Cd3Zn3SeOTe4 (Cm)

Cd3Zn3SeOTe4 was modelled from Cd3Zn3S2Te4 (Cm; itself made from ZnTe by substitution) by replacing S by Se, then replacing 50% of the Se by O in an ordered pattern.

How was it computed?
Structure relaxed by r2SCAN in our DFT code. Also run on that structure: the hybrid PBEsol0 (our DFT code). Relaxed separately: PBEsol (our DFT code) and the machine-learned potential MACE-MPA-0.

Computing times, on virtual CPUs of a shared Intel Xeon server
Method | k-points | One run
r2SCAN (our DFT code) | 7×5×7 | 4.7 min on 4 CPUs
r2SCAN (VASP) | 7×5×7 | not given
PBEsol (our DFT code) | 7×5×7 | 4.5 min on 2 CPUs
r2SCAN+D3(BJ) (our DFT code) | 7×5×7 | 3.8 min on 8 CPUs
TASK (VASP) | 7×5×7 | not given
PBEsol0 (our DFT code) | 4×3×4 | 3 min on 4 CPUs
MACE-MPA-0 | n/a | under 1 s on 1 CPU
One run is the wall time to compute the 12-atom cell from scratch, at fixed geometry with those k-points, plus any analysis of its bands, orbitals and charges, which differs between methods.

A machine-learned potential finds that this structure, once disturbed, distorts and gains at least 56 meV per atom. Spin-orbit coupling is left out of the properties listed below, though the crystal holds Te. PBEsol0 is a global hybrid on PBEsol. A review of the runs doubts the band gap from PBEsol0 (our DFT code), as the k-mesh, or the interpolation on it, may be too coarse.

What does the calculation predict?
Property | Method and value
Band gap (eV) | r2SCAN gives 0.00, PBEsol0 gives 0.43, PBEsol gives 0.00
Formation energy (eV/atom) | r2SCAN gives −0.560, PBEsol gives −0.408, MACE-MPA-0 gives −0.512
Volume per atom (Å³) | r2SCAN gives 27.37, PBEsol gives 26.59, MACE-MPA-0 gives 28.60

It has no band gap in r2SCAN.

What is known of its stability?
At 0 K, PBEsol finds it unstable, with imaginary vibration at the zone centre (down to 170i cm⁻¹).

Where are the atoms?
The crystal is monoclinic, Cm (No. 8), with a = 22.500 Å, b = 4.244 Å, c = 6.879 Å, β = 90.7°. Its sites are O 2a (0.5590, 0, 0.367); Se 2a (0.8907, 0, 0.399); Zn 2a (0.5576, 0, 0.081), 2a (0.0954, 0, 0.470), 2a (0.7806, 0, 0.476); Cd 2a (0.2146, 0, 0.975), 2a (0.8910, 0, 0.021), 2a (0.4641, 0, 0.473); Te 2a (0.0973, 0, 0.870), 2a (0.2131, 0, 0.380), 2a (0.7807, 0, 0.851), 2a (0.4559, 0, 0.887).